Relaxed structures: Au2AgIn2

One point defect at a time was put into Au2AgIn2: In vacancy (10-fold site); Au vacancy (next to 2 Ag and 6 In); In interstitial. The perfect cell has 30 atoms. Its lattice was held, and the atoms relaxed.

Au2AgIn2 (Pmmn), relaxed in r2SCAN:
{"group": "Pmmn", "origin": 2, "cell": {"a": 4.626, "b": 4.69, "c": 9.75}, "sites": [["Ag", "2a", 0.25, 0.25, 0.8242], ["Au", "2b", 0.25, 0.75, 0.0035], ["Au", "2b", 0.25, 0.75, 0.6583], ["In", "2a", 0.25, 0.25, 0.1726], ["In", "2a", 0.25, 0.25, 0.5096]]}

A neutral In vacancy (10-fold site) in Au2AgIn2 (Pmmn), 30-atom cell, relaxed in r2SCAN:
29
Lattice="-4.6265 -4.6899 0 0 0 -9.7503 9.253 -4.6899 0" pbc="T T T"
Au 2.313 -4.69 -9.533
Ag -0.11 -4.738 -8.082
Ag 4.737 -4.641 -8.082
In -2.313 -2.345 -8.081
In 2.305 -7.11 -8.048
In 2.321 -2.27 -8.048
Ag 0 0 -7.95
Au 4.659 -7.011 -6.442
Au -0.033 -2.368 -6.442
Au 4.626 -2.345 -6.393
In 0.004 -4.709 -4.959
In 4.623 -4.671 -4.959
In 2.454 -7.149 -4.784
In -2.313 -2.345 -4.785
In 2.173 -2.231 -4.784
Au 2.313 -4.69 -3.402
Au -2.206 -4.673 -3.258
Au 6.832 -4.707 -3.258
In 0 0 -1.928
Ag 2.348 -6.981 -1.715
Ag 2.279 -2.399 -1.715
Ag -2.313 -2.345 -1.693
In 4.536 -4.738 -1.619
In 0.091 -4.642 -1.619
Au 4.626 -2.345 -0.116
Au 4.621 -7.115 -0.013
Au -2.407 -4.693 -0.037
Au 7.033 -4.686 -0.037
Au 0.006 -2.265 -0.013

A neutral In vacancy (10-fold site) in Au2AgIn2 (Pmmn), 30-atom cell, relaxed in PBEsol:
29
Lattice="-4.5899 -4.6393 0 0 0 -9.6859 9.1798 -4.6393 0" pbc="T T T"
Au 2.295 -4.639 -9.45
In 2.324 -7.062 -7.987
Ag -0.118 -4.635 -8.017
Ag 4.708 -4.643 -8.017
In -2.295 -2.32 -8.033
In 2.266 -2.216 -7.987
Ag 0 0 -7.968
Au 4.637 -6.985 -6.387
Au -0.047 -2.293 -6.387
Au 4.59 -2.32 -6.408
In 0.001 -4.652 -4.954
In 4.589 -4.626 -4.954
In 2.421 -7.073 -4.755
In 2.169 -2.206 -4.755
In -2.295 -2.32 -4.721
Au 2.295 -4.639 -3.39
Au -2.167 -4.64 -3.206
Au 6.757 -4.638 -3.206
In 0 0 -1.912
Ag 2.288 -6.883 -1.677
Ag 2.302 -2.396 -1.677
Ag -2.295 -2.32 -1.692
In 4.472 -4.65 -1.607
In 0.118 -4.628 -1.607
Au -2.365 -4.64 -0.079
Au 6.955 -4.639 -0.079
Au 4.586 -7.019 -0.035
Au 0.004 -2.259 -0.035
Au 4.59 -2.32 -0.009

A neutral Au vacancy (next to 2 Ag and 6 In) in Au2AgIn2 (Pmmn), 30-atom cell, relaxed in r2SCAN:
29
Lattice="-4.6265 -4.6899 0 0 0 -9.7503 9.253 -4.6899 0" pbc="T T T"
Au 0.074 -7.058 -9.704
Au 2.346 -4.772 -9.734
Au -2.346 -4.608 -9.734
Au -0.074 -2.322 -9.704
Au 6.94 -4.69 -9.572
In 2.313 -2.345 -8.128
Ag 4.672 -9.226 -7.958
In 2.449 -7.028 -7.951
In 6.804 -7.042 -7.951
Ag 4.581 -4.843 -7.958
Ag 0 -4.69 -8.036
Au 4.599 -2.397 -6.441
Au 0.027 -2.293 -6.441
In 4.66 -9.207 -5.092
In 4.593 -4.862 -5.092
In 0 -4.69 -4.977
In 6.898 -7.053 -4.879
In 2.355 -7.016 -4.879
In 2.313 -2.345 -4.749
Au 6.94 -4.69 -3.458
Au -2.324 -4.67 -3.302
Au 2.324 -4.71 -3.302
Ag 2.289 -7.115 -1.738
Ag 6.964 -6.954 -1.738
In 0 -4.69 -1.65
In 9.196 -4.733 -1.707
In 4.684 -4.646 -1.707
Ag 2.313 -2.345 -1.638
Au 4.626 -7.035 -0.09

A neutral Au vacancy (next to 2 Ag and 6 In) in Au2AgIn2 (Pmmn), 30-atom cell, relaxed in PBEsol:
29
Lattice="-4.5899 -4.6393 0 0 0 -9.6859 9.1798 -4.6393 0" pbc="T T T"
Au 0.12 -6.996 -9.596
Au -0.12 -2.282 -9.596
Au 6.885 -4.639 -9.534
In 2.295 -2.32 -8.109
Ag 0 -4.639 -8
Ag 4.631 -9.128 -7.925
In 2.484 -6.966 -7.858
In 6.696 -6.952 -7.858
Ag 4.549 -4.79 -7.925
Au 4.567 -2.372 -6.437
Au 0.022 -2.268 -6.437
In 4.627 -9.092 -5.081
In 4.553 -4.826 -5.081
In 0 -4.639 -4.956
In 2.305 -6.928 -4.818
In -2.305 -2.351 -4.818
In 2.295 -2.32 -4.737
Au 6.885 -4.639 -3.437
Au -2.3 -4.64 -3.252
Au 2.3 -4.639 -3.252
Ag 2.272 -7.045 -1.736
Ag 6.908 -6.873 -1.736
In 9.119 -4.699 -1.704
In 4.651 -4.58 -1.704
In 0 -4.639 -1.617
Ag 2.295 -2.32 -1.571
Au 4.59 -6.959 -0.107
Au 2.336 -4.757 -0.002
Au -2.336 -4.521 -0.002

A neutral In interstitial in Au2AgIn2 (Pmmn), 30-atom cell, relaxed in r2SCAN:
31
Lattice="-4.6265 -4.6899 0 0 0 -9.7503 9.253 -4.6899 0" pbc="T T T"
Au -2.313 -4.69 -9.676
Au 0 -2.345 -9.645
In 6.848 -6.643 -8.191
In 2.405 -2.737 -8.191
Ag 0.272 -4.733 -8.049
Ag 4.626 -4.69 -8.003
Ag 8.981 -4.647 -8.049
In 2.313 -7.035 -7.937
In -2.313 -4.69 -6.905
Au 4.693 -7.067 -6.362
Au 0 -2.345 -6.447
Au 4.56 -2.313 -6.362
In 4.626 -4.69 -4.988
In 2.313 -7.035 -4.803
In 0.041 -4.654 -4.848
In 9.212 -4.726 -4.848
In -2.289 -2.367 -4.667
In 2.289 -2.323 -4.667
Au 2.345 -4.664 -3.324
Au 6.908 -4.716 -3.324
Au -2.313 -4.69 -3.178
Ag 2.313 -7.035 -1.931
In 4.626 -4.69 -1.744
Ag 6.97 -6.993 -1.609
In 0.009 -4.594 -1.622
Ag 2.283 -2.387 -1.609
In -0.009 -0.096 -1.622
Au 4.556 -7.064 -0.106
Au 0.07 -7.005 -0.106
Au 2.404 -4.96 -0.098
Au 6.849 -4.42 -0.098

A neutral In interstitial in Au2AgIn2 (Pmmn), 30-atom cell, relaxed in PBEsol:
31
Lattice="-4.5899 -4.6393 0 0 0 -9.6859 9.1798 -4.6393 0" pbc="T T T"
Au -2.295 -4.639 -9.617
Au 0 -2.32 -9.564
In 6.796 -6.56 -8.127
In 2.384 -2.718 -8.127
Ag 0.251 -4.687 -8.014
Ag 4.59 -4.639 -7.962
Ag 8.929 -4.591 -8.014
In 2.295 -6.959 -7.881
In -2.295 -4.639 -6.847
Au 0 -2.32 -6.436
Au 4.654 -6.995 -6.336
Au -0.064 -6.923 -6.336
In 4.59 -4.639 -4.96
In 2.295 -6.959 -4.764
In 9.133 -4.68 -4.821
In 0.047 -4.598 -4.821
In -2.271 -2.342 -4.639
In 2.271 -2.297 -4.639
Au 6.857 -4.67 -3.283
Au 2.323 -4.608 -3.283
Au -2.295 -4.639 -3.152
Ag 2.295 -6.959 -1.912
In 4.59 -4.639 -1.736
Ag 6.914 -6.923 -1.587
In 0.006 -4.542 -1.613
Ag 2.266 -2.355 -1.587
In -0.006 -0.097 -1.613
Au 4.515 -6.981 -0.085
Au 0.074 -6.937 -0.085
Au 2.38 -4.9 -0.112
Au 6.8 -4.378 -0.112
